Relaxed structures: Pt3NiGe2Si2

Biaxial strain was applied to Pt3NiGe2Si2 in the (010) plane. Positive strain is tensile. Indices refer to the conventional cell of the ordered crystal (Pm). The atoms and the rest of the lattice relaxed, so that the only stress is the imposed one.

Pt3NiGe2Si2 (Pm), -0.8% biaxial strain in the (010) plane, relaxed in PBE (VASP):
{"group": "Pm", "cell": {"a": 5.584, "b": 3.644, "c": 6.005, "beta": 90.12}, "sites": [["Ge", "1a", 0.6715, 0, 0.0789], ["Ge", "1b", 0.3259, 0.5, 0.8984], ["Ni", "1a", 0.5045, 0, 0.6869], ["Pt", "1a", 0.9965, 0, 0.789], ["Pt", "1b", 0.0036, 0.5, 0.2029], ["Pt", "1b", 0.494, 0.5, 0.3333], ["Si", "1a", 0.1912, 0, 0.4221], ["Si", "1b", 0.8128, 0.5, 0.5885]]}

Pt3NiGe2Si2 (Pm), +0.8% biaxial strain in the (010) plane, relaxed in PBE (VASP):
{"group": "Pm", "cell": {"a": 5.674, "b": 3.574, "c": 6.102, "beta": 90.12}, "sites": [["Ge", "1a", 0.6738, 0, 0.0751], ["Ge", "1b", 0.3236, 0.5, 0.9028], ["Ni", "1a", 0.5046, 0, 0.6872], ["Pt", "1a", 0.9946, 0, 0.7868], ["Pt", "1b", 0.0054, 0.5, 0.2051], ["Pt", "1b", 0.4943, 0.5, 0.3332], ["Si", "1a", 0.193, 0, 0.4264], ["Si", "1b", 0.8107, 0.5, 0.5833]]}

Pt3NiGe2Si2 (Pm), +1.6% biaxial strain in the (010) plane, relaxed in PBE (VASP):
{"group": "Pm", "cell": {"a": 5.719, "b": 3.538, "c": 6.15, "beta": 90.12}, "sites": [["Ge", "1a", 0.6747, 0, 0.0734], ["Ge", "1b", 0.3227, 0.5, 0.9047], ["Ni", "1a", 0.5048, 0, 0.6872], ["Pt", "1a", 0.9935, 0, 0.7857], ["Pt", "1b", 0.0064, 0.5, 0.2064], ["Pt", "1b", 0.4944, 0.5, 0.3332], ["Si", "1a", 0.1938, 0, 0.4286], ["Si", "1b", 0.8098, 0.5, 0.5807]]}

Pt3NiGe2Si2 (Pm), +1.6% biaxial strain in the (010) plane, other dimensions held, relaxed in PBE (VASP):
{"group": "Pm", "cell": {"a": 5.719, "b": 3.609, "c": 6.15, "beta": 90.12}, "sites": [["Ge", "1a", 0.6757, 0, 0.076], ["Ge", "1b", 0.3212, 0.5, 0.9027], ["Ni", "1a", 0.5021, 0, 0.6882], ["Pt", "1a", 0.9922, 0, 0.784], ["Pt", "1b", 0.0075, 0.5, 0.2072], ["Pt", "1b", 0.496, 0.5, 0.3332], ["Si", "1a", 0.195, 0, 0.4259], ["Si", "1b", 0.8103, 0.5, 0.5829]]}
